Relaxed structures from a DFT study of interstitial Pt in ZrO2 (Pca21)

They can include metastable forms and reference structures, such as a clean host or a free molecule. Learned potentials proposed many of the starting structures, and made any amorphous part.

A periodic cell (O64PtZr32, charge +4), relaxed in r2SCAN:
97
Lattice="10.5722 0 0 5.2861 -10.1442 0 5.2861 0 -10.1948" pbc="T T T"
Zr 10.706 -8.932 -10.128
Zr 8.034 -1.461 -10.119
Zr 13.519 -1.245 -10.131
Zr 16.63 -8.91 -10.035
Pt 13.948 -8.779 -9.971
O 15.165 -10.065 -9.037
O 12.589 -9.924 -9.029
O 12.019 -5.189 -8.88
O 17.327 -5.164 -8.885
O 9.402 -4.862 -8.896
O 14.682 -4.916 -8.909
O 15.101 -0.062 -8.885
O 17.807 -10.109 -8.834
O 6.267 -2.605 -8.682
O 13.918 -7.339 -8.562
O 8.747 -7.333 -8.542
O 11.428 -2.749 -8.497
O 14.089 -2.337 -8.398
O 8.784 -2.247 -8.398
O 11.346 -7.882 -8.319
O 16.741 -7.818 -8.296
Zr 10.391 -6.26 -7.64
Zr 15.736 -6.211 -7.631
Zr 7.81 -3.875 -7.627
Zr 13.049 -3.863 -7.595
Zr 5.178 -1.373 -7.466
Zr 10.498 -1.252 -7.545
Zr 18.508 -8.766 -7.357
Zr 13.032 -8.711 -7.23
O 14.373 -10.05 -6.394
O 14.427 -4.93 -6.355
O 6.453 -0.074 -6.396
O 9.105 -10.089 -6.283
O 11.746 -5.256 -6.337
O 6.469 -5.24 -6.337
O 9.096 -4.929 -6.331
O 11.741 -0.106 -6.34
O 14.808 -7.473 -6.118
O 9.575 -7.474 -6.031
O 6.993 -2.739 -6.034
O 12.358 -2.823 -5.922
O 9.737 -2.285 -5.891
O 4.419 -2.322 -5.804
O 17.594 -7.858 -5.729
O 12.245 -7.826 -5.641
Zr 15.909 -8.967 -5.111
Zr 10.672 -3.906 -5.07
Zr 8.029 -1.22 -5.107
Zr 10.597 -8.999 -5.022
Zr 8.057 -6.232 -5.023
Zr 13.35 -6.197 -5.044
Zr 5.416 -3.914 -5.043
Zr 13.291 -1.248 -5.048
O 14.576 -9.981 -3.832
O 11.942 -5.296 -3.792
O 6.689 -5.234 -3.785
O 9.343 -4.942 -3.796
O 14.603 -4.909 -3.818
O 6.64 -0.224 -3.841
O 11.901 -0.209 -3.837
O 9.267 -9.996 -3.747
O 13.97 -7.311 -3.374
O 11.294 -2.857 -3.356
O 8.643 -2.235 -3.381
O 5.959 -7.948 -3.297
O 8.663 -7.327 -3.307
O 6.01 -2.851 -3.304
O 3.361 -2.235 -3.296
O 11.237 -8.016 -3.22
Zr 7.658 -9.009 -2.666
Zr 13.068 -9.004 -2.608
Zr 13.027 -3.91 -2.595
Zr 5.109 -6.263 -2.526
Zr 10.428 -6.309 -2.547
Zr 7.777 -3.845 -2.543
Zr 5.12 -1.204 -2.511
Zr 10.392 -1.176 -2.538
O 8.904 -10.068 -1.263
O 6.509 -5.221 -1.26
O 3.868 -4.855 -1.285
O 9.184 -4.908 -1.287
O 1.108 -0.111 -1.251
O 14.398 -9.95 -1.231
O 11.769 -5.307 -1.242
O 6.538 -0.215 -1.235
O 12.669 -7.829 -0.885
O 12.45 -2.926 -0.881
O 7.269 -7.806 -0.79
O 9.851 -2.27 -0.842
O 4.528 -2.222 -0.767
O 4.659 -7.216 -0.738
O 7.246 -2.879 -0.75
O 9.909 -7.428 -0.622
Zr 13.447 -6.164 -0.01
Zr 8.046 -5.994 -0.01
Zr 10.756 -3.894 -0.034
Zr 5.469 -3.836 -0.008

A periodic cell (O64PtZr32, charge +2), relaxed in r2SCAN:
97
Lattice="10.5722 0 0 5.2861 -10.1442 0 5.2861 0 -10.1948" pbc="T T T"
Zr 10.647 -8.971 -10.163
Zr 16.367 -8.879 -10.154
Zr 13.396 -1.219 -10.192
Zr 8.018 -1.32 -10.106
Pt 13.796 -8.738 -9.953
O 14.894 -10.077 -9.013
O 19.962 -9.98 -8.88
O 17.288 -5.276 -8.931
O 11.992 -5.241 -8.931
O 9.362 -4.876 -8.924
O 14.628 -4.91 -8.92
O 12.154 -0.141 -8.883
O 6.659 -0.322 -8.788
O 13.811 -7.364 -8.46
O 11.226 -7.986 -8.351
O 8.647 -7.265 -8.404
O 6.005 -2.931 -8.379
O 11.303 -2.862 -8.411
O 13.939 -2.236 -8.381
O 16.629 -7.938 -8.331
O 8.651 -2.233 -8.346
Zr 10.391 -6.262 -7.65
Zr 15.714 -6.252 -7.66
Zr 18.42 -8.948 -7.57
Zr 7.76 -3.926 -7.635
Zr 13.036 -3.89 -7.632
Zr 5.097 -1.251 -7.626
Zr 10.449 -1.23 -7.606
Zr 12.853 -9.018 -7.447
O 14.373 -10.009 -6.397
O 6.487 -5.302 -6.384
O 11.776 -5.28 -6.375
O 9.135 -4.918 -6.368
O 14.427 -4.919 -6.393
O 11.762 -0.189 -6.365
O 9.118 -10.013 -6.311
O 6.412 -0.209 -6.27
O 9.81 -7.313 -5.862
O 15.077 -7.317 -5.929
O 7.197 -7.984 -5.763
O 7.198 -2.913 -5.821
O 12.464 -2.898 -5.848
O 4.53 -2.252 -5.82
O 9.844 -2.217 -5.821
O 12.416 -7.952 -5.745
Zr 15.966 -8.977 -5.141
Zr 8.085 -6.275 -5.086
Zr 13.37 -6.251 -5.102
Zr 5.428 -3.92 -5.118
Zr 10.704 -3.917 -5.095
Zr 8.064 -1.227 -5.076
Zr 13.351 -1.241 -5.083
Zr 10.651 -8.969 -5.006
O 9.309 -9.991 -3.761
O 14.625 -9.97 -3.833
O 6.684 -5.27 -3.834
O 11.978 -5.279 -3.836
O 9.326 -4.902 -3.826
O 14.618 -4.9 -3.844
O 6.689 -0.214 -3.792
O 11.944 -0.231 -3.842
O 5.961 -7.956 -3.327
O 8.662 -7.298 -3.288
O 13.939 -7.277 -3.318
O 5.98 -2.875 -3.299
O 11.271 -2.893 -3.287
O 3.348 -2.211 -3.278
O 8.635 -2.183 -3.266
O 11.276 -7.984 -3.219
Zr 7.675 -8.981 -2.685
Zr 13.084 -8.992 -2.602
Zr 5.116 -6.257 -2.57
Zr 10.432 -6.261 -2.551
Zr 7.749 -3.875 -2.603
Zr 13.039 -3.913 -2.588
Zr 5.118 -1.229 -2.523
Zr 10.411 -1.192 -2.536
O 8.944 -9.983 -1.268
O 14.403 -9.965 -1.262
O 6.514 -5.216 -1.304
O 11.835 -5.246 -1.292
O 3.889 -4.863 -1.295
O 9.175 -4.787 -1.308
O 6.512 -0.197 -1.257
O 1.139 -0.099 -1.258
O 7.179 -7.756 -0.852
O 12.651 -7.912 -0.784
O 7.211 -2.88 -0.753
O 12.473 -2.892 -0.775
O 4.624 -7.245 -0.739
O 10.018 -7.113 -0.682
O 4.541 -2.193 -0.734
O 9.892 -2.178 -0.699
Zr 8.086 -6.022 -0.059
Zr 13.425 -6.193 -0.014
Zr 5.442 -3.865 -0.022
Zr 10.746 -3.902 -0.014

A periodic cell (O64PtZr32), relaxed in r2SCAN:
97
Lattice="10.5722 0 0 5.2861 -10.1442 0 5.2861 0 -10.1948" pbc="T T T"
Zr 18.66 -6.234 -10.193
Zr 13.347 -6.037 -10.173
Zr 10.695 -3.859 -10.189
Zr 10.707 -8.99 -10.147
Pt 13.515 -8.621 -10.02
O 14.647 -9.943 -8.946
O 19.881 -9.947 -8.921
O 17.258 -5.268 -8.921
O 11.946 -5.239 -8.901
O 9.322 -4.873 -8.908
O 14.604 -4.84 -8.919
O 11.992 -0.189 -8.927
O 6.594 -0.37 -8.835
O 16.532 -7.969 -8.367
O 8.631 -2.203 -8.377
O 11.152 -8.005 -8.265
O 8.582 -7.232 -8.334
O 5.959 -2.95 -8.333
O 11.267 -2.875 -8.343
O 13.895 -2.183 -8.339
O 13.82 -7.048 -7.935
Zr 18.334 -8.962 -7.641
Zr 15.673 -6.26 -7.617
Zr 10.366 -6.243 -7.625
Zr 7.736 -3.901 -7.641
Zr 13.037 -3.883 -7.612
Zr 5.095 -1.212 -7.638
Zr 10.392 -1.193 -7.64
Zr 12.934 -8.925 -7.528
O 9.13 -9.967 -6.381
O 14.407 -9.961 -6.375
O 11.78 -5.265 -6.361
O 9.133 -4.886 -6.357
O 11.778 -0.208 -6.389
O 6.509 -5.274 -6.35
O 14.459 -4.819 -6.334
O 6.463 -0.174 -6.323
O 7.229 -7.989 -5.809
O 9.854 -7.25 -5.799
O 7.216 -2.888 -5.81
O 12.491 -2.905 -5.802
O 4.584 -2.19 -5.78
O 9.857 -2.192 -5.822
O 12.477 -7.974 -5.683
O 15.204 -7.222 -5.723
Zr 10.692 -8.953 -5.063
Zr 16.004 -8.975 -5.124
Zr 8.077 -6.272 -5.091
Zr 13.407 -6.251 -5.121
Zr 5.445 -3.905 -5.084
Zr 10.717 -3.904 -5.088
Zr 8.074 -1.19 -5.098
Zr 13.378 -1.211 -5.121
O 9.321 -9.986 -3.865
O 14.63 -9.97 -3.829
O 6.71 -5.296 -3.794
O 11.998 -5.284 -3.829
O 9.335 -4.897 -3.816
O 14.652 -4.917 -3.797
O 6.693 -0.209 -3.814
O 11.969 -0.234 -3.849
O 5.974 -7.988 -3.334
O 8.664 -7.309 -3.294
O 5.995 -2.919 -3.261
O 11.265 -2.909 -3.261
O 3.351 -2.22 -3.292
O 8.628 -2.183 -3.267
O 11.256 -8.005 -3.191
O 13.924 -7.26 -3.24
Zr 7.734 -9.005 -2.649
Zr 13.078 -8.98 -2.58
Zr 7.749 -3.879 -2.565
Zr 13.06 -3.92 -2.571
Zr 5.129 -1.198 -2.584
Zr 10.404 -1.196 -2.55
Zr 5.14 -6.301 -2.518
Zr 10.415 -6.267 -2.549
O 9.198 -10.086 -1.403
O 14.449 -9.956 -1.276
O 11.81 -5.259 -1.282
O 6.482 -5.17 -1.264
O 3.857 -4.887 -1.263
O 9.159 -4.826 -1.285
O 1.201 -0.161 -1.294
O 6.559 -0.229 -1.284
O 7.031 -7.648 -1.024
O 12.559 -7.972 -0.72
O 4.556 -7.264 -0.665
O 9.964 -7.142 -0.68
O 1.915 -2.891 -0.743
O 7.23 -2.89 -0.69
O 4.563 -2.204 -0.724
O 9.879 -2.177 -0.7
Zr 10.887 -8.956 -0.034
Zr 10.744 -3.894 -0.004
Zr 2.768 -1.238 -0.002
Zr 8.103 -1.194 -0.009

A periodic cell (O64PtZr32, charge -2), relaxed in r2SCAN:
97
Lattice="10.5722 0 0 5.2861 -10.1442 0 5.2861 0 -10.1948" pbc="T T T"
Zr 18.621 -6.267 -10.186
Zr 13.277 -6.466 -10.104
O 12.82 -8.453 -9.663
O 14.672 -10.071 -8.954
O 19.864 -10.006 -9.007
O 11.961 -0.239 -8.96
O 11.934 -5.291 -8.898
O 17.207 -5.291 -8.92
O 14.581 -4.91 -8.929
O 9.249 -4.792 -8.93
O 6.599 -0.462 -8.94
O 13.894 -2.21 -8.375
O 16.451 -8.02 -8.349
O 8.466 -7.149 -8.287
O 5.9 -2.989 -8.309
O 11.251 -2.965 -8.312
O 8.611 -2.21 -8.331
O 13.828 -7.078 -8.021
Pt 10.487 -8.274 -7.867
Zr 13.024 -8.963 -7.662
Zr 18.268 -8.983 -7.695
Zr 7.68 -3.874 -7.659
Zr 13.091 -3.919 -7.658
Zr 5.106 -1.208 -7.659
Zr 10.4 -1.234 -7.663
Zr 15.676 -6.25 -7.621
Zr 10.377 -5.898 -7.546
O 9.118 -10.019 -6.415
O 14.446 -9.995 -6.424
O 11.805 -0.225 -6.436
O 6.508 -5.283 -6.335
O 11.84 -5.216 -6.296
O 9.125 -4.774 -6.312
O 14.467 -4.845 -6.331
O 6.553 -0.3 -6.333
O 7.259 -7.999 -5.865
O 15.203 -7.231 -5.772
O 7.227 -2.916 -5.788
O 12.518 -2.886 -5.815
O 4.594 -2.216 -5.787
O 9.898 -2.168 -5.758
O 9.907 -7.115 -5.66
O 12.635 -8.045 -5.578
Zr 15.995 -9.005 -5.21
Zr 10.8 -8.928 -5.129
Zr 8.08 -6.275 -5.093
Zr 8.081 -1.192 -5.119
Zr 13.397 -1.212 -5.133
Zr 13.451 -6.265 -5.041
Zr 5.458 -3.911 -5.047
Zr 10.76 -3.849 -5.012
O 9.357 -9.963 -3.89
O 14.619 -9.964 -3.876
O 11.966 -0.237 -3.901
O 6.76 -5.282 -3.759
O 12.027 -5.27 -3.775
O 9.367 -4.872 -3.782
O 14.688 -4.915 -3.775
O 6.698 -0.196 -3.82
O 16.528 -8.007 -3.516
O 8.674 -7.291 -3.339
O 3.348 -2.202 -3.268
O 8.636 -2.196 -3.256
O 11.266 -7.976 -3.198
O 13.96 -7.249 -3.161
O 6.002 -2.876 -3.246
O 11.299 -2.898 -3.222
Zr 7.734 -8.967 -2.706
Zr 13.048 -8.955 -2.575
Zr 5.114 -1.165 -2.594
Zr 10.383 -1.181 -2.596
Zr 10.372 -6.264 -2.537
Zr 7.771 -3.905 -2.491
Zr 13.094 -3.917 -2.507
Zr 5.257 -6.399 -2.432
O 14.462 -9.969 -1.351
O 6.871 -7.54 -1.414
O 1.295 -0.199 -1.367
O 9.141 -9.921 -1.342
O 11.764 -5.283 -1.258
O 9.116 -4.939 -1.254
O 6.509 -0.208 -1.297
O 6.447 -5.13 -1.228
O 3.849 -4.923 -1.245
O 9.867 -2.205 -0.753
O 12.476 -7.991 -0.682
O 9.793 -7.29 -0.675
O 1.938 -2.919 -0.666
O 7.213 -2.863 -0.675
O 4.561 -2.172 -0.748
O 4.519 -7.289 -0.605
Zr 5.611 -8.959 -0.11
Zr 10.694 -9.013 -0.035
Zr 5.409 -3.851 -0.011
Zr 10.68 -3.928 -0.01
Zr 2.791 -1.155 -0.019
Zr 8.102 -1.157 -0.048

A periodic cell (O64PtZr32, charge -4), relaxed in r2SCAN:
97
Lattice="10.5722 0 0 5.2861 -10.1442 0 5.2861 0 -10.1948" pbc="T T T"
Zr 18.622 -6.263 -10.192
Zr 15.956 -3.911 -10.182
Zr 13.192 -6.581 -10.006
O 12.949 -8.708 -9.75
O 19.815 -9.971 -9.026
O 9.225 -4.731 -8.961
O 6.555 -0.556 -8.966
O 14.744 -10.113 -8.929
O 17.204 -5.278 -8.915
O 11.97 -5.193 -8.897
O 14.589 -4.913 -8.901
O 11.986 -0.222 -8.944
O 16.496 -8.002 -8.363
O 13.889 -2.187 -8.384
O 8.491 -7.131 -8.312
O 5.876 -2.981 -8.268
O 11.245 -2.953 -8.315
O 8.603 -2.178 -8.279
O 13.893 -7.169 -8.095
Pt 10.687 -8.169 -7.863
Zr 13.037 -9.042 -7.682
Zr 18.344 -8.957 -7.697
Zr 13.12 -3.893 -7.656
Zr 15.69 -6.248 -7.633
Zr 10.38 -5.793 -7.607
Zr 7.649 -3.833 -7.649
Zr 10.439 -1.238 -7.631
Zr 5.08 -1.118 -7.638
O 9.074 -10.058 -6.357
O 14.472 -10.004 -6.396
O 11.815 -0.214 -6.423
O 6.506 -5.289 -6.336
O 11.848 -5.218 -6.295
O 14.46 -4.868 -6.333
O 9.109 -4.761 -6.304
O 6.597 -0.391 -6.299
O 7.262 -7.986 -5.869
O 15.197 -7.237 -5.792
O 12.503 -2.887 -5.824
O 4.574 -2.235 -5.767
O 9.902 -7.131 -5.74
O 7.235 -2.943 -5.746
O 9.909 -2.18 -5.734
O 12.631 -8.055 -5.626
Zr 10.779 -8.966 -5.177
Zr 16.005 -8.995 -5.214
Zr 8.099 -6.277 -5.106
Zr 13.425 -6.282 -5.055
Zr 8.101 -1.204 -5.094
Zr 13.375 -1.228 -5.105
Zr 5.457 -3.918 -5.04
Zr 10.762 -3.874 -5.003
O 9.346 -9.975 -3.88
O 14.625 -9.961 -3.864
O 11.955 -0.225 -3.893
O 6.774 -5.281 -3.77
O 12.032 -5.26 -3.767
O 9.376 -4.89 -3.773
O 14.685 -4.917 -3.773
O 6.702 -0.195 -3.805
O 16.534 -7.991 -3.522
O 8.673 -7.302 -3.346
O 3.339 -2.203 -3.25
O 11.269 -7.954 -3.24
O 13.945 -7.265 -3.234
O 5.99 -2.88 -3.236
O 11.294 -2.885 -3.228
O 8.634 -2.208 -3.234
Zr 7.718 -8.97 -2.678
Zr 13.037 -8.941 -2.578
Zr 5.116 -1.156 -2.595
Zr 10.381 -1.167 -2.572
Zr 10.353 -6.282 -2.502
Zr 7.771 -3.926 -2.477
Zr 13.076 -3.904 -2.486
Zr 5.226 -6.406 -2.434
O 14.437 -9.974 -1.355
O 9.173 -9.917 -1.36
O 6.839 -7.554 -1.38
O 1.299 -0.201 -1.382
O 6.404 -5.122 -1.254
O 6.499 -0.2 -1.286
O 11.754 -5.27 -1.246
O 3.832 -4.909 -1.246
O 9.113 -4.914 -1.236
O 4.548 -2.161 -0.753
O 12.428 -7.964 -0.715
O 4.408 -7.321 -0.745
O 9.767 -7.302 -0.698
O 1.928 -2.9 -0.659
O 7.206 -2.85 -0.685
O 9.863 -2.193 -0.743
Zr 10.692 -9.001 -0.02
Zr 5.618 -8.92 -0.037
Zr 5.416 -3.824 -0.037
Zr 2.792 -1.089 -0.006
Zr 8.096 -1.132 -0.048

A periodic cell (O64PtZr32, charge -3, atomic moments summing to 0.7 μB), relaxed in r2SCAN:
97
Lattice="10.5722 0 0 5.2861 -10.1442 0 5.2861 0 -10.1948" pbc="T T T"
Zr 18.62 -6.266 -10.191
Zr 15.957 -3.921 -10.19
Zr 13.232 -6.53 -10.055
O 12.927 -8.615 -9.728
O 19.842 -9.975 -9.006
O 11.978 -0.228 -8.951
O 14.719 -10.108 -8.939
O 17.204 -5.285 -8.917
O 11.952 -5.231 -8.894
O 14.584 -4.909 -8.912
O 9.235 -4.763 -8.947
O 6.57 -0.505 -8.943
O 16.469 -8.011 -8.357
O 13.893 -2.197 -8.381
O 8.485 -7.145 -8.301
O 5.885 -2.988 -8.284
O 11.249 -2.955 -8.314
O 8.603 -2.195 -8.3
O 13.852 -7.12 -8.065
Pt 10.612 -8.244 -7.861
Zr 13.067 -9.003 -7.676
Zr 18.302 -8.972 -7.696
Zr 7.666 -3.855 -7.652
Zr 13.103 -3.906 -7.656
Zr 15.683 -6.244 -7.627
Zr 10.375 -5.841 -7.579
Zr 5.089 -1.173 -7.647
Zr 10.423 -1.242 -7.64
O 9.092 -10.043 -6.387
O 14.464 -10.003 -6.405
O 11.81 -0.217 -6.428
O 6.507 -5.287 -6.335
O 11.844 -5.215 -6.296
O 14.462 -4.857 -6.332
O 9.117 -4.765 -6.309
O 6.577 -0.34 -6.321
O 7.261 -7.991 -5.87
O 15.197 -7.235 -5.789
O 7.231 -2.929 -5.765
O 12.508 -2.884 -5.82
O 4.584 -2.225 -5.774
O 9.903 -7.124 -5.704
O 9.903 -2.174 -5.74
O 12.636 -8.051 -5.602
Zr 16.001 -8.997 -5.21
Zr 10.789 -8.947 -5.147
Zr 8.09 -6.275 -5.099
Zr 8.089 -1.198 -5.105
Zr 13.384 -1.22 -5.117
Zr 13.435 -6.274 -5.047
Zr 5.457 -3.916 -5.042
Zr 10.76 -3.865 -5.008
O 9.349 -9.97 -3.884
O 14.623 -9.962 -3.867
O 11.961 -0.228 -3.896
O 6.767 -5.278 -3.765
O 12.029 -5.263 -3.77
O 9.372 -4.88 -3.774
O 14.686 -4.915 -3.774
O 6.701 -0.197 -3.811
O 16.534 -7.992 -3.523
O 8.671 -7.297 -3.342
O 3.342 -2.201 -3.259
O 11.269 -7.962 -3.22
O 13.948 -7.258 -3.206
O 5.994 -2.878 -3.242
O 11.295 -2.891 -3.224
O 8.633 -2.2 -3.24
Zr 7.726 -8.971 -2.692
Zr 13.043 -8.949 -2.576
Zr 5.115 -1.161 -2.594
Zr 10.382 -1.174 -2.585
Zr 10.361 -6.272 -2.518
Zr 7.769 -3.915 -2.48
Zr 13.083 -3.906 -2.494
Zr 5.232 -6.399 -2.437
O 14.453 -9.969 -1.35
O 9.163 -9.921 -1.352
O 6.846 -7.545 -1.395
O 1.303 -0.203 -1.378
O 11.755 -5.272 -1.25
O 6.507 -0.205 -1.291
O 6.416 -5.122 -1.244
O 3.835 -4.911 -1.244
O 9.103 -4.934 -1.239
O 4.55 -2.166 -0.751
O 12.447 -7.978 -0.7
O 4.446 -7.305 -0.698
O 9.783 -7.296 -0.691
O 1.93 -2.904 -0.657
O 7.208 -2.852 -0.678
O 9.864 -2.2 -0.746
Zr 5.62 -8.932 -0.093
Zr 10.692 -9.008 -0.03
Zr 5.411 -3.834 -0.023
Zr 2.789 -1.116 -0.011
Zr 8.103 -1.142 -0.046

A periodic cell (O64PtZr32, charge -1, atomic moments summing to 0.9 μB), relaxed in r2SCAN:
97
Lattice="10.5722 0 0 5.2861 -10.1442 0 5.2861 0 -10.1948" pbc="T T T"
Zr 10.769 -8.964 -10.154
Zr 8.097 -1.178 -10.171
Pt 13.676 -8.368 -9.677
O 11.967 -5.284 -8.991
O 17.266 -5.277 -8.972
O 14.597 -4.966 -8.976
O 9.338 -4.875 -8.961
O 9.537 -0.057 -9.024
O 19.929 -9.955 -8.936
O 6.636 -0.348 -8.854
O 12.08 -0.172 -8.932
O 8.584 -7.223 -8.354
O 11.295 -2.909 -8.411
O 8.636 -2.245 -8.36
O 13.93 -2.22 -8.376
O 11.155 -8.005 -8.253
O 16.509 -7.981 -8.312
O 5.954 -2.964 -8.346
Zr 18.368 -8.961 -7.656
Zr 10.383 -6.228 -7.676
Zr 7.746 -3.92 -7.687
Zr 13.059 -3.939 -7.684
Zr 5.121 -1.207 -7.662
Zr 15.649 -6.279 -7.59
Zr 10.457 -1.245 -7.642
Zr 12.918 -8.865 -7.382
O 13.702 -6.928 -7.296
O 9.145 -9.968 -6.393
O 14.446 -9.933 -6.393
O 6.518 -5.284 -6.414
O 11.777 -5.235 -6.416
O 9.149 -4.884 -6.413
O 14.514 -4.72 -6.37
O 11.811 -0.211 -6.392
O 6.464 -0.19 -6.311
O 12.494 -2.883 -5.874
O 7.281 -8.011 -5.806
O 9.89 -7.237 -5.82
O 7.239 -2.898 -5.815
O 4.605 -2.153 -5.782
O 9.861 -2.184 -5.811
O 12.471 -8.055 -5.46
O 15.362 -7.141 -5.549
Zr 13.453 -6.274 -5.2
Zr 16.047 -8.981 -5.116
Zr 8.09 -6.263 -5.144
Zr 5.455 -3.893 -5.123
Zr 10.74 -3.9 -5.123
Zr 8.088 -1.178 -5.114
Zr 13.383 -1.218 -5.14
Zr 10.662 -8.959 -5.039
O 6.715 -5.279 -3.867
O 12.008 -5.278 -3.89
O 9.33 -4.874 -3.888
O 9.311 -9.986 -3.848
O 14.64 -9.959 -3.84
O 14.645 -4.9 -3.84
O 6.689 -0.231 -3.809
O 11.987 -0.227 -3.84
O 5.989 -8.022 -3.298
O 8.657 -7.274 -3.336
O 5.998 -2.892 -3.286
O 11.28 -2.897 -3.285
O 3.352 -2.213 -3.31
O 8.653 -2.148 -3.273
O 13.909 -7.246 -3.211
O 11.22 -8.043 -3.144
Zr 7.764 -8.976 -2.627
Zr 13.066 -8.978 -2.59
Zr 5.127 -6.315 -2.594
Zr 10.44 -6.251 -2.615
Zr 13.071 -3.918 -2.597
Zr 7.756 -3.843 -2.648
Zr 5.118 -1.183 -2.574
Zr 10.437 -1.174 -2.548
O 9.185 -9.999 -1.365
O 6.474 -5.159 -1.38
O 9.227 -4.75 -1.39
O 14.473 -9.943 -1.289
O 11.839 -5.257 -1.329
O 3.874 -4.894 -1.306
O 6.557 -0.244 -1.284
O 1.262 -0.136 -1.265
O 7.067 -7.711 -1.021
O 9.97 -7.131 -0.805
O 4.572 -2.213 -0.778
O 12.571 -7.987 -0.708
O 4.592 -7.251 -0.675
O 1.948 -2.889 -0.734
O 7.266 -2.914 -0.72
O 9.921 -2.153 -0.705
Zr 8.047 -5.974 -0.202
Zr 5.418 -3.865 -0.056
Zr 10.85 -8.962 -0.032
Zr 13.388 -6.246 -0.039
Zr 10.778 -3.899 -0.033
Zr 8.125 -1.193 -0.027

A periodic cell (O64PtZr32, charge +1, atomic moments summing to 0.9 μB), relaxed in r2SCAN:
97
Lattice="10.5722 0 0 5.2861 -10.1442 0 5.2861 0 -10.1948" pbc="T T T"
Zr 10.687 -8.985 -10.162
Zr 8.056 -1.268 -10.154
Pt 13.673 -8.661 -9.948
O 14.776 -10.039 -8.964
O 19.927 -9.968 -8.909
O 17.274 -5.283 -8.932
O 11.974 -5.242 -8.925
O 9.345 -4.886 -8.925
O 14.623 -4.865 -8.929
O 12.075 -0.177 -8.909
O 6.637 -0.352 -8.802
O 16.59 -7.96 -8.368
O 8.625 -7.259 -8.377
O 5.981 -2.949 -8.354
O 11.285 -2.878 -8.383
O 8.643 -2.234 -8.368
O 13.916 -2.21 -8.364
O 11.215 -7.993 -8.337
O 13.842 -7.22 -8.252
Zr 15.694 -6.264 -7.664
Zr 18.376 -8.965 -7.618
Zr 10.387 -6.258 -7.649
Zr 7.749 -3.922 -7.645
Zr 13.04 -3.891 -7.631
Zr 5.095 -1.237 -7.635
Zr 10.424 -1.224 -7.62
Zr 12.894 -9.009 -7.474
O 9.123 -9.997 -6.356
O 14.388 -9.999 -6.373
O 6.496 -5.297 -6.373
O 11.782 -5.28 -6.374
O 9.138 -4.908 -6.371
O 14.437 -4.893 -6.379
O 11.77 -0.202 -6.376
O 6.432 -0.2 -6.288
O 7.214 -7.99 -5.796
O 9.836 -7.285 -5.843
O 15.131 -7.283 -5.849
O 7.209 -2.908 -5.82
O 12.479 -2.907 -5.83
O 4.553 -2.234 -5.809
O 9.852 -2.214 -5.817
O 12.447 -7.958 -5.738
Zr 15.988 -8.979 -5.133
Zr 8.082 -6.275 -5.1
Zr 13.388 -6.252 -5.108
Zr 5.438 -3.921 -5.111
Zr 10.714 -3.919 -5.095
Zr 8.071 -1.221 -5.077
Zr 13.367 -1.229 -5.108
Zr 10.67 -8.959 -5.037
O 9.318 -9.993 -3.825
O 14.634 -9.975 -3.828
O 6.7 -5.287 -3.822
O 11.992 -5.28 -3.835
O 9.332 -4.904 -3.828
O 14.639 -4.912 -3.828
O 6.696 -0.211 -3.801
O 11.966 -0.231 -3.843
O 5.976 -7.975 -3.33
O 8.669 -7.31 -3.304
O 13.935 -7.273 -3.289
O 5.99 -2.893 -3.291
O 11.271 -2.904 -3.275
O 3.352 -2.216 -3.289
O 8.64 -2.185 -3.26
O 11.274 -7.993 -3.218
Zr 7.717 -8.994 -2.663
Zr 13.087 -8.989 -2.59
Zr 5.13 -6.28 -2.551
Zr 10.426 -6.264 -2.555
Zr 7.747 -3.878 -2.591
Zr 13.053 -3.914 -2.579
Zr 5.122 -1.209 -2.558
Zr 10.42 -1.196 -2.544
O 9.113 -10.018 -1.342
O 14.439 -9.963 -1.273
O 11.824 -5.255 -1.29
O 6.496 -5.196 -1.292
O 3.873 -4.884 -1.286
O 9.17 -4.807 -1.306
O 6.547 -0.225 -1.276
O 1.197 -0.133 -1.267
O 7.106 -7.706 -0.934
O 12.6 -7.952 -0.757
O 1.919 -2.891 -0.758
O 4.587 -7.267 -0.718
O 9.986 -7.132 -0.695
O 7.226 -2.893 -0.723
O 4.559 -2.2 -0.741
O 9.894 -2.177 -0.701
Zr 10.971 -8.938 -0.005
Zr 13.399 -6.227 -0.012
Zr 8.077 -6.028 -0.034
Zr 5.426 -3.867 -0.012
Zr 10.751 -3.897 -0.013
Zr 8.111 -1.209 -0.008
